Relaxed structures from a DFT study of Fe on Ga's site in Ga2O3 (C2/m)

They can include metastable forms and reference structures, such as a clean host or a free molecule. Learned potentials proposed many of the starting structures, and made any amorphous part.

A periodic cell (FeGa31O48, charge +1, atomic moments summing to 1.9 μB), relaxed in r2SCAN:
80
Lattice="7.5168 1.5199 -5.6385 -6.1282 7.5993 -0.0024 4.7396 7.5993 5.6432" pbc="T T T"
O 3.429 6.093 -5.29
Ga 5.311 3.039 -4.597
Ga 5.311 6.066 -4.613
O 7.226 3.032 -4.269
O 1.098 7.609 -4.269
Ga 8.211 4.559 -3.975
Ga 2.084 6.081 -3.983
Ga 2.092 9.12 -3.952
O 5.002 7.679 -3.482
O 4.942 1.519 -3.436
O 4.951 4.569 -3.442
O 2.583 3.042 -2.199
O 2.584 6.088 -2.211
O 8.672 7.609 -2.216
O 2.58 9.122 -2.191
O 2.57 12.152 -2.207
Ga 5.417 4.56 -1.664
Ga -0.69 6.08 -1.669
Ga 5.423 7.615 -1.655
Ga -0.7 9.106 -1.672
Ga 5.419 10.614 -1.654
O 0.298 4.558 -1.368
O 6.413 6.087 -1.404
O 0.302 7.596 -1.366
O 6.432 9.116 -1.376
O 0.281 10.633 -1.373
O 6.413 12.142 -1.401
Ga 2.205 1.532 -1.053
Ga 2.209 4.568 -1.048
Ga 8.33 6.082 -1.046
Ga 2.209 7.598 -1.043
Ga 8.335 9.116 -1.032
Ga 2.194 10.639 -1.036
O 4.091 7.599 -0.353
O 10.217 9.119 -0.351
O 4.085 10.629 -0.354
O 4.089 13.681 -0.353
O 4.086 4.559 -0.35
O -2.027 6.119 -0.323
O -2.027 9.075 -0.32
O 2.031 12.158 0.348
O 2.043 3.021 0.361
O 2.023 6.087 0.357
O -4.011 7.596 0.416
O 8.159 7.595 0.356
O 2.02 9.105 0.361
O 8.164 10.645 0.351
Fe -2.19 7.597 0.997
Ga -2.204 10.648 1.035
Ga 3.921 12.156 1.044
Ga 3.921 15.198 1.041
Ga 3.922 6.079 1.056
Ga 3.923 9.117 1.057
O -0.373 7.599 1.333
O -0.307 4.555 1.365
O 5.832 6.081 1.382
O 5.835 9.122 1.384
O -0.307 10.646 1.374
O 5.833 12.16 1.373
Ga 0.685 6.07 1.655
Ga 6.831 7.601 1.674
Ga 0.684 9.13 1.656
Ga 6.834 10.642 1.666
Ga 0.705 12.163 1.662
O 3.556 4.547 2.208
O 3.566 7.595 2.209
O -2.513 9.033 2.159
O 3.565 10.637 2.206
O 3.564 13.68 2.208
O 1.158 9.101 3.421
O 1.188 12.153 3.438
O 1.172 15.197 3.459
Ga 4.035 7.594 3.981
Ga 4.046 10.63 3.977
Ga -2.093 12.155 3.98
O 5.043 9.108 4.286
O -1.089 13.676 4.282
Ga 0.81 10.624 4.586
Ga 0.813 13.662 4.583
O 2.702 10.639 5.277

A periodic cell (FeGa31O48, charge +1, atomic moments summing to 3.9 μB), relaxed in r2SCAN:
80
Lattice="7.5168 1.5199 -5.6385 -6.1282 7.5993 -0.0024 4.7396 7.5993 5.6432" pbc="T T T"
O 3.432 6.085 -5.294
Ga 5.313 3.031 -4.603
Ga 5.311 6.05 -4.632
O 7.23 3.031 -4.274
O 1.101 7.605 -4.27
Ga 8.217 4.558 -3.976
Ga 2.09 6.077 -3.987
Ga 2.078 9.118 -3.94
O 4.949 1.514 -3.443
O 4.954 4.557 -3.448
O 4.983 7.617 -3.449
O 2.584 3.055 -2.215
O 2.578 6.093 -2.213
O 8.663 7.606 -2.217
O 2.583 9.12 -2.186
O 2.569 12.154 -2.208
Ga 5.418 4.554 -1.672
Ga -0.69 6.07 -1.678
Ga -0.701 9.11 -1.677
Ga 5.429 7.596 -1.632
Ga 5.423 10.64 -1.63
O 0.309 4.554 -1.377
O 6.421 6.074 -1.39
O 0.292 7.594 -1.354
O 6.418 9.118 -1.383
O 0.29 10.633 -1.383
O 6.423 12.157 -1.383
Ga 2.226 1.547 -1.07
Ga 2.212 4.572 -1.056
Ga 8.335 6.079 -1.046
Ga 2.202 7.597 -1.042
Ga 8.329 9.113 -1.036
Ga 2.196 10.642 -1.037
O 4.086 4.573 -0.356
O -2.034 6.062 -0.373
O -2.037 9.114 -0.357
O 10.219 9.115 -0.358
O 4.092 13.684 -0.359
O 4.085 7.6 -0.345
O 4.081 10.63 -0.343
O 8.163 10.637 0.344
O 2.033 12.157 0.347
O 2.044 3.032 0.357
O 2.017 6.093 0.36
O -4.005 7.594 0.441
O 8.158 7.596 0.352
O 2.014 9.104 0.363
Ga -2.209 10.667 1.029
Ga 3.919 12.156 1.048
Ga 3.923 15.196 1.034
Ga 3.922 6.087 1.057
Fe -2.216 7.599 1.076
Ga 3.92 9.118 1.063
O -0.31 4.551 1.358
O 5.833 6.087 1.381
O -0.391 7.598 1.369
O 5.835 9.121 1.382
O -0.314 10.645 1.361
O 5.831 12.162 1.368
Ga 0.684 6.062 1.656
Ga 6.835 7.604 1.674
Ga 0.683 9.137 1.657
Ga 6.831 10.644 1.656
Ga 0.698 12.163 1.65
O 3.562 4.567 2.211
O 3.567 7.599 2.216
O -2.544 9.111 2.202
O 3.567 10.635 2.211
O 3.565 13.681 2.198
O 1.148 9.095 3.418
O 1.18 12.135 3.42
O 1.173 15.199 3.459
Ga 4.049 7.596 3.984
Ga 4.056 10.627 3.979
Ga -2.082 12.166 3.981
O 5.06 9.108 4.293
O -1.071 13.683 4.289
Ga 0.816 10.621 4.58
Ga 0.84 13.646 4.563
O 2.705 10.62 5.27

A periodic cell (FeGa31O48, charge +3), relaxed in r2SCAN:
80
Lattice="7.5168 1.5199 -5.6385 -6.1282 7.5993 -0.0024 4.7396 7.5993 5.6432" pbc="T T T"
O 3.439 6.105 -5.291
Ga 5.31 3.039 -4.609
Ga 5.312 6.052 -4.638
O 7.225 3.036 -4.291
O 1.094 7.614 -4.261
Ga 8.207 4.564 -3.985
Ga 2.086 6.084 -3.992
Ga 2.094 9.127 -3.969
O 5.015 7.715 -3.486
O 4.946 1.519 -3.436
O 4.954 4.571 -3.45
O 2.592 3.038 -2.209
O 2.592 6.094 -2.222
O 8.679 7.612 -2.233
O 2.589 9.127 -2.209
O 2.574 12.153 -2.219
Ga 5.419 4.555 -1.67
Ga -0.688 6.077 -1.662
Ga -0.704 9.106 -1.669
Ga 5.433 7.61 -1.637
Ga 5.424 10.622 -1.631
O 0.308 4.559 -1.373
O 6.42 6.084 -1.416
O 6.451 9.118 -1.42
O 0.284 10.63 -1.376
O 6.42 12.144 -1.401
O 0.303 7.598 -1.324
Ga 2.211 1.534 -1.055
Ga 2.217 4.57 -1.062
Ga 2.227 7.602 -1.052
Ga 8.336 6.083 -1.049
Ga 8.356 9.118 -1.04
Ga 2.195 10.642 -1.039
O 4.087 4.559 -0.359
O 4.098 7.603 -0.358
O 10.223 9.12 -0.355
O 4.084 10.633 -0.36
O 4.089 13.681 -0.356
O -2.019 6.136 -0.306
O -2.022 9.058 -0.3
O 2.035 6.089 0.345
O 8.162 7.6 0.341
O 2.028 9.105 0.348
O 8.169 10.65 0.333
O 2.029 12.156 0.34
O 2.05 3.013 0.362
O -3.992 7.598 0.408
Ga 3.926 6.081 1.048
Fe -2.179 7.597 1.018
Ga 3.925 9.12 1.046
Ga -2.204 10.665 1.017
Ga 3.916 12.161 1.037
Ga 3.92 15.2 1.03
O -0.388 7.598 1.299
O 5.846 9.125 1.341
O -0.314 4.566 1.355
O 5.833 6.086 1.371
O -0.316 10.641 1.374
O 5.836 12.161 1.354
Ga 0.709 6.059 1.637
Ga 0.701 9.143 1.636
Ga 6.838 7.604 1.662
Ga 6.846 10.643 1.656
Ga 0.702 12.165 1.652
O 3.557 4.549 2.205
O 3.573 7.6 2.205
O -2.505 9 2.159
O 3.572 10.638 2.2
O 3.57 13.684 2.211
O 1.167 9.098 3.401
O 1.194 12.157 3.429
O 1.176 15.2 3.452
Ga 4.042 7.594 3.98
Ga 4.054 10.633 3.974
Ga -2.093 12.16 3.978
O 5.053 9.109 4.283
O -1.084 13.677 4.297
Ga 0.825 10.625 4.572
Ga 0.821 13.663 4.579
O 2.705 10.64 5.265

A periodic cell (FeGa31O48, charge +3, atomic moments summing to 2 μB), relaxed in r2SCAN:
80
Lattice="7.5168 1.5199 -5.6385 -6.1282 7.5993 -0.0024 4.7396 7.5993 5.6432" pbc="T T T"
O 3.444 6.116 -5.294
Ga 5.3 3.038 -4.611
Ga 5.311 6.037 -4.643
O 7.214 3.04 -4.29
O 1.09 7.611 -4.284
Ga 8.203 4.565 -3.99
Ga 2.085 6.084 -3.996
Ga 2.073 9.127 -3.956
O 5.009 7.727 -3.495
O 4.938 1.519 -3.438
O 4.943 4.571 -3.449
O 2.584 3.041 -2.21
O 2.592 6.094 -2.227
O 8.676 7.608 -2.226
O 2.588 9.128 -2.206
O 2.571 12.152 -2.223
Ga 5.415 4.554 -1.672
Ga -0.674 6.086 -1.675
Ga -0.688 9.1 -1.679
Ga 5.438 7.612 -1.628
Ga 5.433 10.62 -1.622
O 0.299 4.559 -1.365
O 6.415 6.084 -1.425
O 0.308 7.598 -1.353
O 6.442 9.117 -1.396
O 0.277 10.631 -1.373
O 6.417 12.148 -1.412
Ga 2.195 1.535 -1.068
Ga 2.209 4.575 -1.066
Ga 2.215 7.604 -1.056
Ga 8.332 6.078 -1.05
Ga 8.346 9.117 -1.037
Ga 2.19 10.641 -1.043
O 4.08 4.559 -0.364
O 4.089 7.602 -0.362
O 10.213 9.12 -0.353
O 4.08 10.633 -0.363
O 4.082 13.68 -0.355
O -2.029 6.166 -0.322
O -2.031 9.033 -0.317
O 2.026 6.088 0.346
O 8.152 7.597 0.343
O 8.161 10.653 0.337
O 2.022 12.156 0.338
O 2.056 3.006 0.362
O -4.015 7.598 0.416
O 2.021 9.106 0.35
Ga 3.915 6.083 1.044
Fe -2.194 7.599 1.024
Ga 3.915 9.121 1.045
Ga -2.207 10.682 1.009
Ga 3.911 12.16 1.034
Ga 3.91 15.199 1.028
O -0.377 7.599 1.34
O -0.325 4.565 1.35
O 5.821 6.082 1.361
O 5.827 9.126 1.36
O -0.33 10.638 1.369
O 5.829 12.165 1.352
Ga 0.696 6.061 1.643
Ga 0.693 9.14 1.643
Ga 0.691 12.162 1.647
Ga 6.821 7.603 1.658
Ga 6.83 10.644 1.652
O -2.51 8.987 2.149
O 3.548 4.551 2.206
O 3.561 7.598 2.206
O 3.562 10.64 2.2
O 3.559 13.683 2.207
O 1.162 9.1 3.408
O 1.187 12.156 3.425
O 1.157 15.199 3.448
Ga 4.03 7.595 3.981
Ga 4.048 10.633 3.97
Ga -2.103 12.159 3.98
O 5.039 9.108 4.294
O -1.096 13.677 4.293
Ga 0.817 10.625 4.572
Ga 0.805 13.663 4.565
O 2.698 10.645 5.263

A periodic cell (FeGa31O48, charge -3), relaxed in r2SCAN:
80
Lattice="7.5168 1.5199 -5.6385 -6.1282 7.5993 -0.0024 4.7396 7.5993 5.6432" pbc="T T T"
O 3.409 6.047 -5.31
Ga 5.325 3.038 -4.596
Ga 5.305 6.102 -4.593
O 7.234 3.025 -4.252
O 1.106 7.608 -4.259
Ga 8.235 4.551 -3.974
Ga 2.102 6.081 -3.979
Ga 2.16 9.116 -3.98
O 4.89 7.589 -3.46
O 4.951 1.519 -3.438
O 4.947 4.555 -3.441
O 2.574 3.033 -2.214
O 2.57 6.069 -2.201
O 8.716 7.591 -2.207
O 2.572 9.113 -2.189
O 2.573 12.158 -2.198
Ga 5.422 4.563 -1.665
Ga -0.712 6.079 -1.653
Ga 5.406 7.606 -1.718
Ga -0.71 9.114 -1.658
Ga 5.402 10.61 -1.721
O 0.302 4.555 -1.389
O 6.426 6.087 -1.385
O 0.306 7.595 -1.384
O 6.424 9.109 -1.359
O 0.302 10.64 -1.386
O 6.423 12.128 -1.393
Ga 8.336 9.112 -1.056
Ga 2.227 1.501 -1.045
Ga 2.208 4.548 -1.047
Ga 8.338 6.082 -1.047
Ga 2.208 7.591 -1.041
Ga 2.208 10.632 -1.043
O 4.093 4.556 -0.351
O -2.039 6.045 -0.36
O 4.098 7.589 -0.355
O -2.037 9.137 -0.364
O 4.099 10.632 -0.354
O 10.231 9.112 -0.347
O 4.105 13.675 -0.347
O 2.021 3.049 0.331
O 2.029 6.075 0.349
O -4.104 7.59 0.303
O 8.169 7.592 0.344
O 8.169 10.625 0.343
O 2.036 12.156 0.345
O 2.029 9.113 0.355
Fe -2.231 7.589 0.942
Ga 3.919 6.066 1.043
Ga 3.923 9.111 1.037
Ga -2.216 10.596 1.046
Ga 3.929 12.153 1.04
Ga 3.935 15.199 1.049
O -0.298 4.544 1.382
O 5.829 6.065 1.371
O -0.311 7.587 1.411
O 5.828 9.113 1.383
O -0.301 10.633 1.37
O 5.835 12.156 1.376
Ga 6.831 7.589 1.649
Ga 0.679 6.082 1.659
Ga 0.674 9.094 1.658
Ga 6.838 10.633 1.655
Ga 0.707 12.146 1.662
O 3.561 4.543 2.198
O 3.57 7.59 2.199
O -2.629 9.107 2.176
O 3.571 10.634 2.199
O 3.575 13.676 2.202
O 1.196 9.112 3.43
O 1.184 12.144 3.433
O 1.194 15.186 3.413
Ga 4.043 7.584 3.976
Ga 4.042 10.628 3.978
Ga -2.088 12.137 3.969
O -1.081 13.659 4.248
O 5.049 9.107 4.255
Ga 0.817 10.624 4.591
Ga 0.835 13.676 4.597
O 2.714 10.626 5.291

A periodic cell (FeGa31O48, charge -3, atomic moments summing to 3.9 μB), relaxed in r2SCAN:
80
Lattice="7.5168 1.5199 -5.6385 -6.1282 7.5993 -0.0024 4.7396 7.5993 5.6432" pbc="T T T"
O 3.403 6.044 -5.305
Ga 5.32 3.03 -4.596
Ga 5.308 6.071 -4.59
O 7.229 3.037 -4.253
O 1.095 7.599 -4.259
Ga 8.239 4.557 -3.968
Ga 2.1 6.078 -3.977
Ga 2.123 9.116 -3.985
O 4.952 1.516 -3.442
O 4.947 4.532 -3.435
O 4.864 7.48 -3.396
O 2.562 3.048 -2.215
O 2.55 6.077 -2.198
O 8.713 7.595 -2.193
O 2.57 9.114 -2.2
O 2.565 12.167 -2.192
Ga 5.429 4.56 -1.663
Ga -0.719 6.073 -1.657
Ga 5.407 7.587 -1.676
Ga -0.716 9.129 -1.662
Ga 5.407 10.641 -1.684
O 0.304 4.557 -1.391
O 6.434 6.077 -1.356
O 0.287 7.6 -1.38
O 6.416 9.115 -1.384
O 0.313 10.642 -1.386
O 6.431 12.151 -1.371
Ga 2.23 1.517 -1.039
Ga 2.206 4.559 -1.047
Ga 8.338 6.082 -1.037
Ga 2.197 7.597 -1.044
Ga 8.331 9.119 -1.05
Ga 2.214 10.637 -1.049
O 4.098 4.584 -0.351
O -2.042 5.954 -0.382
O -2.041 9.239 -0.389
O 4.091 7.604 -0.339
O 10.233 9.113 -0.346
O 4.097 10.639 -0.337
O 4.104 13.677 -0.347
O 2.014 3.067 0.33
O 2.034 6.081 0.346
O -4.148 7.596 0.288
O 8.167 7.6 0.347
O 2.038 9.127 0.345
O 8.162 10.625 0.346
O 2.037 12.16 0.35
Ga 3.924 6.09 1.042
Ga 3.924 9.122 1.046
Ga -2.211 10.64 1.037
Ga 3.922 12.157 1.048
Ga 3.93 15.197 1.046
Fe -2.206 7.596 1.063
O -0.293 4.551 1.394
O 5.832 6.088 1.383
O -0.251 7.599 1.396
O 5.83 9.117 1.38
O -0.295 10.644 1.38
O 5.825 12.16 1.379
Ga 0.713 6.075 1.669
Ga 6.846 7.603 1.67
Ga 0.713 9.122 1.665
Ga 6.832 10.641 1.658
Ga 0.705 12.162 1.662
O 3.558 4.579 2.197
O 3.556 7.604 2.207
O -2.659 9.232 2.236
O 3.557 10.639 2.208
O 3.563 13.679 2.2
O 1.195 9.119 3.441
O 1.176 12.146 3.431
O 1.216 15.195 3.431
Ga 4.048 7.592 3.98
Ga 4.041 10.634 3.985
Ga -2.087 12.15 3.967
O 5.053 9.116 4.246
O -1.077 13.668 4.244
Ga 0.819 10.633 4.595
Ga 0.84 13.674 4.605
O 2.713 10.611 5.298

A periodic cell (FeGa31O48, atomic moments summing to 4.8 μB), relaxed in r2SCAN:
80
Lattice="7.5168 1.5199 -5.6385 -6.1282 7.5993 -0.0024 4.7396 7.5993 5.6432" pbc="T T T"
O 3.422 6.074 -5.286
Ga 5.311 3.039 -4.596
Ga 5.316 6.071 -4.61
O 7.217 3.046 -4.262
O 1.086 7.597 -4.266
Ga 8.22 4.563 -3.973
Ga 2.085 6.078 -3.983
Ga 2.081 9.121 -3.985
O 4.95 1.518 -3.441
O 4.952 4.558 -3.44
O 4.948 7.575 -3.418
O 2.561 3.041 -2.207
O 2.562 6.079 -2.209
O 8.7 7.597 -2.198
O 2.568 9.116 -2.212
O 2.569 12.157 -2.202
Ga 5.429 4.552 -1.668
Ga -0.706 6.073 -1.667
Ga -0.709 9.115 -1.668
Ga 5.433 7.588 -1.645
Ga 5.432 10.642 -1.644
O 0.298 4.556 -1.377
O 6.43 6.069 -1.372
O 0.291 7.595 -1.373
O 6.427 9.115 -1.382
O 0.299 10.633 -1.381
O 6.426 12.161 -1.372
Ga 2.202 7.596 -1.054
Ga 2.208 1.518 -1.042
Ga 2.206 4.56 -1.049
Ga 8.337 6.078 -1.039
Ga 8.337 9.12 -1.042
Ga 2.205 10.634 -1.05
O 4.095 4.565 -0.359
O -2.042 6.045 -0.37
O 4.091 7.599 -0.352
O 10.223 9.118 -0.351
O -2.041 9.15 -0.369
O 4.094 13.675 -0.354
O 4.092 10.635 -0.35
O 2.04 6.079 0.348
O -4.121 7.597 0.333
O 2.039 9.117 0.347
O 2.034 3.043 0.356
O 8.162 7.599 0.355
O 8.161 10.637 0.354
O 2.034 12.155 0.353
Ga 3.926 6.083 1.044
Ga 3.925 9.118 1.048
Ga -2.202 10.644 1.029
Ga 3.919 12.155 1.047
Ga 3.921 15.196 1.044
Fe -2.202 7.596 1.09
O -0.296 4.563 1.379
O 5.833 6.084 1.373
O -0.272 7.598 1.383
O 5.834 9.118 1.371
O -0.296 10.637 1.373
O 5.828 12.157 1.373
Ga 0.72 6.073 1.666
Ga 6.834 7.601 1.67
Ga 0.716 9.125 1.661
Ga 6.828 10.64 1.665
Ga 0.7 12.161 1.661
O 3.565 4.561 2.198
O 3.561 7.599 2.205
O -2.569 9.14 2.221
O 3.561 10.636 2.206
O 3.561 13.676 2.201
O 1.178 9.118 3.437
O 1.17 12.154 3.433
O 1.182 15.197 3.437
Ga 4.04 7.595 3.978
Ga 4.043 10.635 3.978
Ga -2.094 12.156 3.97
O 5.038 9.115 4.263
O -1.094 13.673 4.259
Ga 0.817 10.638 4.593
Ga 0.817 13.676 4.596
O 2.705 10.632 5.284

A periodic cell (FeGa31O48, charge +2, atomic moments summing to 2.9 μB), relaxed in r2SCAN:
80
Lattice="7.5168 1.5199 -5.6385 -6.1282 7.5993 -0.0024 4.7396 7.5993 5.6432" pbc="T T T"
O 3.446 6.117 -5.285
Ga 5.304 3.031 -4.599
Ga 5.312 6.03 -4.635
O 7.215 3.035 -4.27
O 1.09 7.605 -4.262
Ga 8.204 4.558 -3.976
Ga 2.084 6.081 -3.986
Ga 2.067 9.12 -3.944
O 5.013 7.723 -3.49
O 4.932 1.514 -3.432
O 4.943 4.568 -3.445
O 2.591 3.04 -2.193
O 2.598 6.095 -2.217
O 8.674 7.605 -2.217
O 2.595 9.126 -2.196
O 2.573 12.149 -2.212
Ga 5.416 4.553 -1.671
Ga -0.673 6.083 -1.675
Ga -0.689 9.097 -1.679
Ga 5.44 7.611 -1.62
Ga 5.434 10.62 -1.613
O 0.3 4.558 -1.359
O 6.415 6.082 -1.428
O 6.44 9.117 -1.394
O 0.275 10.627 -1.369
O 6.414 12.149 -1.414
O 0.31 7.596 -1.345
Ga 2.19 1.533 -1.063
Ga 2.214 4.575 -1.059
Ga 8.333 6.078 -1.044
Ga 2.221 7.602 -1.047
Ga 8.346 9.114 -1.032
Ga 2.193 10.641 -1.036
O 4.087 4.558 -0.355
O 4.095 7.602 -0.353
O 4.084 10.63 -0.353
O -2.025 6.166 -0.315
O -2.027 9.028 -0.308
O 10.215 9.118 -0.346
O 4.085 13.677 -0.347
O 8.162 10.651 0.345
O 2.024 12.153 0.345
O 2.058 3 0.373
O 2.027 6.084 0.351
O -4.016 7.596 0.427
O 8.153 7.594 0.351
O 2.022 9.105 0.355
Fe -2.191 7.596 1.026
Ga -2.203 10.686 1.021
Ga 3.917 12.158 1.05
Ga 3.914 15.195 1.04
Ga 3.921 6.086 1.061
Ga 3.922 9.12 1.065
O -0.371 7.595 1.346
O -0.321 4.562 1.357
O 5.829 6.081 1.376
O 5.837 9.124 1.378
O -0.324 10.637 1.376
O 5.836 12.16 1.371
Ga 0.704 6.057 1.655
Ga 6.83 7.602 1.674
Ga 0.699 9.138 1.654
Ga 6.839 10.642 1.669
Ga 0.699 12.163 1.659
O 3.548 4.55 2.21
O 3.557 7.598 2.208
O -2.503 8.987 2.154
O 3.559 10.64 2.205
O 3.556 13.68 2.214
O 1.159 9.097 3.417
O 1.188 12.153 3.438
O 1.163 15.197 3.464
Ga 4.026 7.597 3.98
Ga 4.047 10.631 3.97
Ga -2.105 12.162 3.983
O 5.038 9.109 4.29
O -1.098 13.68 4.287
Ga 0.814 10.62 4.575
Ga 0.798 13.66 4.568
O 2.7 10.643 5.269

A periodic cell (FeGa63O96, charge -1, atomic moments summing to 3.9 μB), relaxed in r2SCAN:
160
Lattice="0 -12.1589 0 10.8679 0 5.6456 -2.7772 -6.0795 11.2817" pbc="T T T"
O -0.3 -10.639 1.385
O -0.306 -7.598 1.381
O -0.307 -4.56 1.381
O -0.302 -1.519 1.384
Ga 0.72 -12.159 1.653
Ga 0.702 -9.118 1.663
Ga 0.696 -6.078 1.661
Ga 0.702 -3.038 1.662
O 3.484 -10.533 2.24
O 3.561 -7.581 2.201
O 3.561 -4.581 2.201
O 3.484 -1.63 2.24
O 1.165 -12.16 3.438
O 1.149 -9.112 3.443
O 1.166 -6.08 3.436
O 1.149 -3.05 3.442
Ga 4.023 -10.634 3.962
Ga 4.037 -7.607 3.97
Ga 4.037 -4.562 3.971
Ga 4.022 -1.535 3.963
O 5.02 -12.164 4.262
O 5.04 -9.119 4.288
O 5.034 -6.084 4.27
O 5.04 -3.049 4.288
Ga 0.817 -13.682 4.592
Ga 6.933 -12.159 4.593
Ga 0.817 -10.639 4.592
Ga 6.942 -9.119 4.602
Ga 0.809 -7.598 4.596
Ga 6.939 -6.08 4.601
Ga 0.809 -4.563 4.596
Ga 6.942 -3.042 4.601
O 2.698 -13.68 5.297
O 8.831 -12.161 5.292
O 2.698 -10.64 5.297
O 8.831 -9.119 5.295
O 2.7 -7.601 5.282
O 8.825 -6.082 5.295
O 2.7 -4.559 5.283
O 8.831 -3.044 5.294
O 0.641 -12.16 5.995
O 6.775 -10.643 6.001
O 0.639 -9.118 5.995
O 6.773 -7.599 6.002
O 0.642 -6.079 5.992
O 6.773 -4.562 6.002
O 0.639 -3.042 5.995
O 6.774 -1.518 6.001
Ga 2.53 -12.158 6.689
Ga 8.665 -10.643 6.69
Ga 2.529 -9.12 6.686
Ga 8.659 -7.601 6.693
Ga 2.532 -6.079 6.686
Ga 8.658 -4.561 6.693
Ga 2.529 -3.038 6.688
Ga 8.663 -1.519 6.69
O -1.696 -13.672 7.005
O 4.441 -12.156 7.022
O -1.696 -10.64 7.005
O 4.44 -9.118 7.021
O -1.692 -7.595 7.005
O 4.441 -6.077 7.014
O -1.692 -4.559 7.005
O 4.439 -3.036 7.021
Ga -0.701 -15.193 7.298
Ga 5.438 -13.675 7.304
Ga -0.695 -12.156 7.301
Ga 5.438 -10.636 7.304
Ga -0.701 -9.118 7.297
Ga 5.434 -7.596 7.306
Ga -0.691 -6.076 7.304
Ga 5.434 -4.556 7.306
O 2.17 -13.678 7.85
O 2.171 -10.639 7.849
O 2.177 -7.6 7.838
O 2.177 -4.559 7.839
O 8.297 -12.161 7.851
O 8.297 -9.122 7.85
O 8.292 -6.081 7.85
O 8.297 -3.04 7.851
O -0.241 -15.189 9.065
O 5.921 -13.677 9.076
O -0.226 -12.16 9.072
O 5.92 -10.639 9.076
O -0.241 -9.132 9.065
O 5.914 -7.595 9.078
O -0.197 -6.082 9.065
O 5.914 -4.562 9.077
Ga 2.644 -13.682 9.625
Ga 8.777 -12.164 9.622
Ga 2.644 -10.641 9.625
Ga 8.776 -9.125 9.622
Ga 2.627 -7.611 9.624
Ga 8.764 -6.084 9.624
Ga 2.628 -4.553 9.626
Ga 8.776 -3.044 9.622
O 3.655 -15.197 9.895
O 9.771 -13.683 9.913
O 3.648 -12.161 9.903
O 9.772 -10.644 9.913
O 3.654 -9.125 9.895
O 9.765 -7.6 9.912
O 3.628 -6.082 9.9
O 9.765 -4.568 9.912
Ga -0.564 -16.723 10.242
Ga 5.553 -15.198 10.234
Ga -0.584 -13.679 10.236
Ga 5.553 -12.158 10.235
Ga -0.585 -10.641 10.236
Ga 5.553 -9.118 10.234
Ga -0.564 -7.6 10.243
Ga 5.536 -6.079 10.24
O 1.296 -16.605 10.893
O 7.441 -15.197 10.928
O 1.308 -13.66 10.925
O 7.44 -12.159 10.927
O 1.308 -10.66 10.925
O 7.441 -9.122 10.928
O 1.296 -7.716 10.892
O 7.432 -6.08 10.93
O -0.773 -15.172 11.619
O 5.385 -13.677 11.633
O -0.757 -12.16 11.631
O 5.385 -10.641 11.633
O -0.773 -9.149 11.619
O 5.389 -7.607 11.631
O -0.795 -6.082 11.583
O 5.389 -4.552 11.631
Ga 1.136 -15.198 12.324
Ga 7.266 -13.677 12.327
Ga 1.143 -12.16 12.32
Ga 7.267 -10.639 12.327
Ga 1.136 -9.123 12.325
Ga 7.267 -7.598 12.329
Ga 7.267 -4.56 12.329
Fe 1.146 -6.081 12.352
O 3.063 -15.194 12.664
O 3.061 -12.158 12.658
O 3.063 -9.122 12.666
O 3.102 -6.078 12.676
Ga 4.053 -13.677 12.949
Ga 4.054 -10.638 12.949
Ga 4.06 -16.715 12.953
Ga 4.06 -7.6 12.953
O 6.907 -15.197 13.486
O 6.9 -12.159 13.483
O 6.906 -9.121 13.485
O 6.909 -6.08 13.49
O 4.537 -16.712 14.731
O 4.532 -13.677 14.725
O 4.532 -10.643 14.724
O 4.537 -7.607 14.731
Ga 7.385 -15.204 15.261
Ga 7.37 -12.164 15.258
Ga 7.384 -9.125 15.261
Ga 7.393 -6.085 15.266
O 8.383 -16.719 15.534
O 8.37 -13.677 15.543
O 8.369 -10.649 15.542
O 8.383 -7.609 15.534
